Tetragonal La4Zr4Bi3Pb from first principles

This crystal was built from ScZrBi (P4/nmm) by replacing Sc by La, then replacing 25% of the Bi by Pb in an ordered pattern.

Structure relaxed by r2SCAN in a DFT program. Relaxed separately: the hybrid HSE06, PBEsol and the machine-learned potential PET-MAD-S 1.6.

Computing times, on virtual CPUs of a shared Intel Xeon server
Method | k-points | One run
r2SCAN | 5×5×5 | 2.8 min on 2 CPUs
PBEsol | 5×5×5 | 2.9 min on 1 CPU
HSE06 | 5×5×5 | 5.6 min on 12 CPUs
PET-MAD-S 1.6 | n/a | under 1 s on 1 CPU
One run is the wall time to compute the 12-atom cell from scratch, at fixed geometry with those k-points, plus any analysis of its bands, orbitals and charges, which differs between methods.

HSE06 tends to make a metal's bands too wide and its moments too large, so a GGA is often nearer to measurement. The density of states is a broadened average over interpolated bands, and can be 20% or more from the value at the Fermi level itself.

Property | Method and value
Formation energy (eV/atom) | r2SCAN gives −0.681, HSE06 gives −0.701, PBEsol gives −0.582, PET-MAD-S 1.6 gives −0.692
Volume per atom (Å³) | r2SCAN gives 29.68, HSE06 gives 29.38, PBEsol gives 28.47, PET-MAD-S 1.6 gives 29.36
Bulk modulus (GPa) | PBEsol gives 71, PET-MAD-S 1.6 gives 59
Density of states within 0.4 eV of E_F (states/eV per atom) | r2SCAN gives 0.95, HSE06 gives 0.76, PBEsol gives 1.07
Shear modulus (GPa) | PBEsol gives 27, PET-MAD-S 1.6 gives 26
Debye temperature from elasticity (K) | PBEsol gives 195, PET-MAD-S 1.6 gives 190

It has no band gap in r2SCAN, and the states at the Fermi level are mainly La d and Zr d. It has none in HSE06 either.

At 0 K, r2SCAN finds no imaginary vibration at the zone centre.

The crystal is tetragonal (I4mm). Its primitive cell in extended XYZ format, in Å:
12
Lattice="-4.5148 4.5148 0 -4.5148 -4.5148 0 4.5148 0 8.7376" pbc="T T T"
La -6.772 0 3.048
La -2.257 0 3.029
La 0 2.257 5.71
La 0 -2.257 5.71
Zr 4.505 0 8.733
Zr 0.009 0 8.733
Zr 2.257 -2.248 8.733
Zr 2.257 2.248 8.733
Pb 2.257 0 6.545
Bi -2.257 0 6.559
Bi -4.515 -2.257 2.183
Bi -4.515 2.257 2.183